Crystal record: Sr4Au4BiSb3 (P-43m)

This crystal was built from SrAuBi (F-43m) by replacing 75% of the Bi by Sb in an ordered pattern.

How was it computed?
Structure relaxed by r2SCAN in our DFT code. Relaxed separately: the hybrid HSE06 (our DFT code), PBEsol (our DFT code) and the machine-learned potential MACE-MPA-0.

Computing times, on virtual CPUs of a shared Intel Xeon server
Method | k-points | One run
r2SCAN (our DFT code) | 5×5×5 | 3.4 min on 1 CPU
PBEsol (our DFT code) | 5×5×5 | 2 min on 1 CPU
MGGAC (VASP) | 5×5×5 | not given
r2SCAN+SOC (our DFT code) | 5×5×5 | 4.2 min on 2 CPUs
HSE06 (our DFT code) | 5×5×5 | 2.6 min on 8 CPUs
MACE-MPA-0 | n/a | under 1 s on 1 CPU
One run is the wall time to compute the 12-atom cell from scratch, at fixed geometry with those k-points, plus any analysis of its bands, orbitals and charges, which differs between methods.

HSE06 tends to make a metal's bands too wide and its moments too large, so a GGA is often nearer to measurement. The density of states is a broadened average over interpolated bands, and can be 20% or more from the value at the Fermi level itself.

Where are the atoms?
data_Sr4Au4BiSb3
_symmetry_space_group_name_H-M 'P-43m'
_symmetry_Int_Tables_number 215
_cell_length_a 7.044
_cell_length_b 7.044
_cell_length_c 7.044
_cell_angle_alpha 90
_cell_angle_beta 90
_cell_angle_gamma 90
loop_
_atom_site_label
_atom_site_fract_x
_atom_site_fract_y
_atom_site_fract_z
Sr1 0 0 0.5
Sr2 0.5 0.5 0.5
Au1 0.2531 0.2531 0.2531
Sb1 0 0.5 0.5
Bi1 0 0 0

What does the calculation predict?
Property | r2SCAN | HSE06 | PBEsol | MACE-MPA-0
Formation energy (eV/atom) | −0.856 | −0.810 | −0.758 | −0.737
Volume per atom (Å³) | 29.12 | 29.03 | 28.11 | 29.75
Bulk modulus (GPa) | n/a | n/a | 56 | 47
Density of states within 0.4 eV of E_F (states/eV per atom) | 0.09 | 0.04 | 0.12 | n/a
Shear modulus (GPa) | n/a | n/a | 18 | 10
Debye temperature from elasticity (K) | n/a | n/a | 162 | 124

It has no band gap in r2SCAN. It has none in HSE06 either.

What is known of its stability?
At 0 K, r2SCAN finds no imaginary vibration at the zone centre.